Relaxed structures: Ga3AlSb4

In Ga3AlSb4, a fraction x of the Sb atoms was replaced by As. Every composition used one cell of 8 atoms with 4 of these sites, and the atoms and the lattice relaxed.

Ga3AlSb4 (Amm2), relaxed in mBEEF (VASP):
{"group": "Amm2", "cell": {"a": 4.367, "b": 8.681, "c": 12.267}, "sites": [["Al", "2b", 0.5, 0, 0.9989], ["Ga", "2b", 0.5, 0, 0.5043], ["Ga", "4d", 0, 0.2497, 0.2487], ["Sb", "2a", 0, 0, 0.1238], ["Sb", "2a", 0, 0, 0.6265], ["Sb", "4e", 0.5, 0.2479, 0.3746]]}

Ga3AlSb3As (Pm), relaxed in PBEsol (our DFT code):
{"group": "Pm", "cell": {"a": 7.358, "b": 4.255, "c": 7.362, "beta": 109.36}, "sites": [["Al", "1b", 0.9821, 0.5, 0.9922], ["As", "1b", 0.6225, 0.5, 0.8744], ["Ga", "1a", 0.002, 0, 0.5011], ["Ga", "1a", 0.5085, 0, 0.9924], ["Ga", "1b", 0.5061, 0.5, 0.5146], ["Sb", "1a", 0.1257, 0, 0.8754], ["Sb", "1a", 0.6267, 0, 0.3762], ["Sb", "1b", 0.1265, 0.5, 0.3738]]}

Ga3AlSb3As (Pm), relaxed in LDA (VASP):
{"group": "Pm", "cell": {"a": 7.303, "b": 4.222, "c": 7.306, "beta": 109.36}, "sites": [["Al", "1b", 0.9815, 0.5, 0.9921], ["As", "1b", 0.6216, 0.5, 0.8741], ["Ga", "1a", 0.0022, 0, 0.5011], ["Ga", "1a", 0.5084, 0, 0.9924], ["Ga", "1b", 0.5061, 0.5, 0.5145], ["Sb", "1a", 0.1263, 0, 0.8751], ["Sb", "1a", 0.6269, 0, 0.3762], ["Sb", "1b", 0.1269, 0.5, 0.3744]]}

Ga3AlSb2As2 (Amm2), relaxed in LDA (VASP):
{"group": "Amm2", "cell": {"a": 4.144, "b": 8.266, "c": 11.702}, "sites": [["Al", "2b", 0.5, 0, 0.0111], ["As", "2a", 0, 0, 0.1259], ["As", "2a", 0, 0, 0.624], ["Ga", "2b", 0.5, 0, 0.5078], ["Ga", "4d", 0, 0.2494, 0.7413], ["Sb", "4e", 0.5, 0.2497, 0.8743]]}

Ga3AlSb2As2 (Amm2), relaxed in mBEEF (VASP):
{"group": "Amm2", "cell": {"a": 4.172, "b": 8.352, "c": 11.845}, "sites": [["Al", "2b", 0.5, 0, 0.0131], ["As", "2a", 0, 0, 0.127], ["As", "2a", 0, 0, 0.6229], ["Ga", "2b", 0.5, 0, 0.5038], ["Ga", "4d", 0, 0.2492, 0.7414], ["Sb", "4e", 0.5, 0.2468, 0.8752]]}

Ga3AlSbAs3 (Amm2), relaxed in PBEsol (our DFT code):
{"group": "Amm2", "cell": {"a": 4.091, "b": 8.193, "c": 11.575}, "sites": [["Al", "2b", 0.5, 0, 0.9881], ["As", "2a", 0, 0, 0.6264], ["As", "4e", 0.5, 0.2482, 0.375], ["Ga", "2b", 0.5, 0, 0.5019], ["Ga", "4d", 0, 0.2417, 0.7543], ["Sb", "2a", 0, 0, 0.1251]]}

Ga3AlSbAs3 (Amm2), relaxed in LDA (VASP):
{"group": "Amm2", "cell": {"a": 4.059, "b": 8.131, "c": 11.488}, "sites": [["Al", "2b", 0.5, 0, 0.9879], ["As", "2a", 0, 0, 0.6265], ["As", "4e", 0.5, 0.2477, 0.3748], ["Ga", "2b", 0.5, 0, 0.5019], ["Ga", "4d", 0, 0.2418, 0.7543], ["Sb", "2a", 0, 0, 0.1255]]}

Ga3AlSbAs3 (Amm2), relaxed in mBEEF (VASP):
{"group": "Amm2", "cell": {"a": 4.093, "b": 8.231, "c": 11.629}, "sites": [["Al", "2b", 0.5, 0, 0.9919], ["As", "2a", 0, 0, 0.6236], ["As", "4e", 0.5, 0.2473, 0.8752], ["Ga", "2b", 0.5, 0, 0.4983], ["Ga", "4d", 0, 0.2378, 0.7538], ["Sb", "2a", 0, 0, 0.1281]]}

Ga3AlAs4 (Amm2), relaxed in LDA (VASP):
{"group": "Amm2", "cell": {"a": 3.979, "b": 7.951, "c": 11.225}, "sites": [["Al", "2b", 0.5, 0, 0.0003], ["As", "2a", 0, 0, 0.1253], ["As", "2a", 0, 0, 0.6249], ["As", "4e", 0.5, 0.2498, 0.3748], ["Ga", "2b", 0.5, 0, 0.4998], ["Ga", "4d", 0, 0.2497, 0.25]]}

Ga3AlAs4 (Amm2), relaxed in mBEEF (VASP):
{"group": "Amm2", "cell": {"a": 3.995, "b": 8.01, "c": 11.492}, "sites": [["Al", "2b", 0.5, 0, 0.0006], ["As", "2a", 0, 0, 0.1246], ["As", "2a", 0, 0, 0.625], ["As", "4e", 0.5, 0.2489, 0.8756], ["Ga", "2b", 0.5, 0, 0.4995], ["Ga", "4d", 0, 0.25, 0.2497]]}
